Relaxed structures: Sb4SSe3Te2

In Sb4SSe3Te2, every Sb atom was replaced by Sc, Ga, In or Bi. Each began in the structure of Sb4SSe3Te2, and the atoms and the lattice relaxed within its symmetry.

Sb4SSe3Te2 (R3m), relaxed in rev-vdW-DF2 (VASP):
{"group": "R3m", "cell": {"a": 4.123, "c": 57.725}, "sites": [["S", "3a", 0, 0, 0.6078], ["Sb", "3a", 0, 0, 0.197], ["Sb", "3a", 0, 0, 0.2976], ["Sb", "3a", 0, 0, 0.7031], ["Sb", "3a", 0, 0, 0.7995], ["Se", "3a", 0, 0, 0.1062], ["Se", "3a", 0, 0, 0.3963], ["Se", "3a", 0, 0, 0.4979], ["Te", "3a", 0, 0, 0.8947], ["Te", "3a", 0, 0, 0.9999]]}

Sc4SSe3Te2 (R3m), relaxed in rev-vdW-DF2 (VASP):
{"group": "R3m", "cell": {"a": 3.918, "c": 57.205}, "sites": [["S", "3a", 0, 0, 0.3874], ["Sc", "3a", 0, 0, 0.1988], ["Sc", "3a", 0, 0, 0.2986], ["Sc", "3a", 0, 0, 0.7019], ["Sc", "3a", 0, 0, 0.805], ["Se", "3a", 0, 0, 0.5015], ["Se", "3a", 0, 0, 0.6092], ["Se", "3a", 0, 0, 0.8886], ["Te", "3a", 0, 0, 0.0001], ["Te", "3a", 0, 0, 0.1091]]}

Ga4SSe3Te2 (R3m), unstable to distortion according to a learned potential, relaxed in rev-vdW-DF2 (VASP):
{"group": "R3m", "cell": {"a": 3.761, "c": 56.855}, "sites": [["Ga", "3a", 0, 0, 0.194], ["Ga", "3a", 0, 0, 0.298], ["Ga", "3a", 0, 0, 0.7032], ["Ga", "3a", 0, 0, 0.7997], ["S", "3a", 0, 0, 0.6121], ["Se", "3a", 0, 0, 0.1112], ["Se", "3a", 0, 0, 0.3919], ["Se", "3a", 0, 0, 0.4989], ["Te", "3a", 0, 0, 0.0007], ["Te", "3a", 0, 0, 0.8904]]}

In4SSe3Te2 (R3m), relaxed in rev-vdW-DF2 (VASP):
{"group": "R3m", "cell": {"a": 4.042, "c": 56.944}, "sites": [["In", "3a", 0, 0, 0.1965], ["In", "3a", 0, 0, 0.2976], ["In", "3a", 0, 0, 0.7033], ["In", "3a", 0, 0, 0.7986], ["S", "3a", 0, 0, 0.6102], ["Se", "3a", 0, 0, 0.1086], ["Se", "3a", 0, 0, 0.3936], ["Se", "3a", 0, 0, 0.4984], ["Te", "3a", 0, 0, 0.0004], ["Te", "3a", 0, 0, 0.8928]]}

Bi4SSe3Te2 (R3m), relaxed in rev-vdW-DF2 (VASP):
{"group": "R3m", "cell": {"a": 4.235, "c": 58.366}, "sites": [["Bi", "3a", 0, 0, 0.2009], ["Bi", "3a", 0, 0, 0.2964], ["Bi", "3a", 0, 0, 0.7029], ["Bi", "3a", 0, 0, 0.8024], ["S", "3a", 0, 0, 0.3928], ["Se", "3a", 0, 0, 0.5021], ["Se", "3a", 0, 0, 0.6034], ["Se", "3a", 0, 0, 0.8942], ["Te", "3a", 0, 0, 0.0002], ["Te", "3a", 0, 0, 0.1047]]}

In4SSe3Te2 (R3m), held on the lattice of Sb4SSe3Te2, relaxed in r2SCAN+D3(BJ) (VASP):
{"group": "R3m", "cell": {"a": 4.088, "c": 58.541}, "sites": [["In", "3a", 0, 0, 0.2001], ["In", "3a", 0, 0, 0.2981], ["In", "3a", 0, 0, 0.7013], ["In", "3a", 0, 0, 0.804], ["S", "3a", 0, 0, 0.387], ["Se", "3a", 0, 0, 0.5016], ["Se", "3a", 0, 0, 0.6095], ["Se", "3a", 0, 0, 0.8884], ["Te", "3a", 0, 0, 0.1101], ["Te", "3a", 0, 0, 0.9998]]}

In4SSe3Te2 (R3m), held on the lattice of Sb4SSe3Te2, relaxed in rev-vdW-DF2 (VASP):
{"group": "R3m", "cell": {"a": 4.123, "c": 57.655}, "sites": [["In", "3a", 0, 0, 0.201], ["In", "3a", 0, 0, 0.2971], ["In", "3a", 0, 0, 0.702], ["In", "3a", 0, 0, 0.8037], ["S", "3a", 0, 0, 0.3885], ["Se", "3a", 0, 0, 0.5017], ["Se", "3a", 0, 0, 0.6076], ["Se", "3a", 0, 0, 0.8902], ["Te", "3a", 0, 0, 0.1086], ["Te", "3a", 0, 0, 0.9996]]}
